Crystal record: Hf5NbIn2 (I4/mmm)

The starting structure is a calculated one from the Alexandria database (agm005965120).

How was it computed?
r2SCAN: meta-GGA DFT (our DFT code), gave the structure
HSE06: hybrid DFT (our DFT code), at the r2SCAN geometry
PBEsol: plane-wave DFT (our DFT code), relaxed for itself
PET-OMAD-S: machine-learned potential, relaxed for itself

Computing times, on virtual CPUs of a shared AMD EPYC server
Method | k-points | One run
r2SCAN (our DFT code) | 8×8×8 | 92 s on 1 CPU
r2SCAN (VASP) | 8×8×8 | not given
PBEsol (our DFT code) | 8×8×8 | 60 s on 1 CPU
HSE06 (our DFT code) | 8×8×8 | 54 s on 16 CPUs
PET-OMAD-S | n/a | under 1 s on 1 CPU
One run is the wall time to compute the 8-atom cell from scratch, at fixed geometry with those k-points, plus any analysis of its bands, orbitals and charges, which differs between methods.

HSE06 tends to make a metal's bands too wide and its moments too large, so a GGA is often nearer to measurement. The density of states is a broadened average over interpolated bands, and can be 20% or more from the value at the Fermi level itself.

Where are the atoms?
The crystal is tetragonal (I4/mmm). Its primitive cell in POSCAR format:
Hf5NbIn2
1.0
0 -4.3693 0
-4.3693 0 0
2.1846 -2.1846 -9.0568
Nb In Hf
1 2 5
Direct
0.5 0.5 0
0.2499 0.7501 0.5001
0.7501 0.2499 0.4999
0 0 0
0.6213 0.8787 0.7573
0.3787 0.1213 0.2427
0.1213 0.3787 0.7573
0.8787 0.6213 0.2427

What does the calculation predict?
Property | r2SCAN | HSE06 | PBEsol | PET-OMAD-S
Formation energy (eV/atom) | −0.107 | n/a | −0.085 | −0.102
Volume per atom (Å³) | 21.61 | n/a | 20.99 | 21.08
Bulk modulus (GPa) | n/a | n/a | n/a | 100
Density of states at E_F (states/eV per atom) | 0.73 | 0.49 | 0.90 | n/a
Highest phonon at Γ (cm⁻¹) | n/a | n/a | 173 | 204

It has no band gap in r2SCAN. It has none in HSE06 either.

What is known of its stability?
At 0 K, PET-OMAD-S finds no imaginary vibration in a supercell of 32 atoms.